Relaxed structures: WMoS3Se

Biaxial strain was applied to WMoS3Se in the (0001) plane. Positive strain is tensile. The atoms and the rest of the lattice relaxed, so that the only stress is the imposed one.

WMoS3Se (P3m1), -0.5% biaxial strain in the (0001) plane, relaxed in PBE+D3(BJ) (VASP):
{"group": "P3m1", "cell": {"a": 3.165, "c": 12.294}, "sites": [["Mo", "1c", "2/3", "1/3", 0.2424], ["S", "1b", "1/3", "2/3", 0.1167], ["S", "1c", "2/3", "1/3", 0.6248], ["S", "1c", "2/3", "1/3", 0.8805], ["Se", "1b", "1/3", "2/3", 0.3831], ["W", "1b", "1/3", "2/3", 0.7526]]}

WMoS3Se (P3m1), +0.5% biaxial strain in the (0001) plane, relaxed in PBE+D3(BJ) (VASP):
{"group": "P3m1", "cell": {"a": 3.197, "c": 12.251}, "sites": [["Mo", "1c", "2/3", "1/3", 0.2424], ["S", "1b", "1/3", "2/3", 0.1172], ["S", "1c", "2/3", "1/3", 0.6253], ["S", "1c", "2/3", "1/3", 0.88], ["Se", "1b", "1/3", "2/3", 0.3826], ["W", "1b", "1/3", "2/3", 0.7526]]}

WMoS3Se (P3m1), +1% biaxial strain in the (0001) plane, other dimensions held, relaxed in PBE+D3(BJ) (VASP):
{"group": "P3m1", "cell": {"a": 3.213, "c": 12.272}, "sites": [["Mo", "1c", "2/3", "1/3", 0.2425], ["S", "1b", "1/3", "2/3", 0.1178], ["S", "1c", "2/3", "1/3", 0.6259], ["S", "1c", "2/3", "1/3", 0.8793], ["Se", "1b", "1/3", "2/3", 0.382], ["W", "1b", "1/3", "2/3", 0.7526]]}
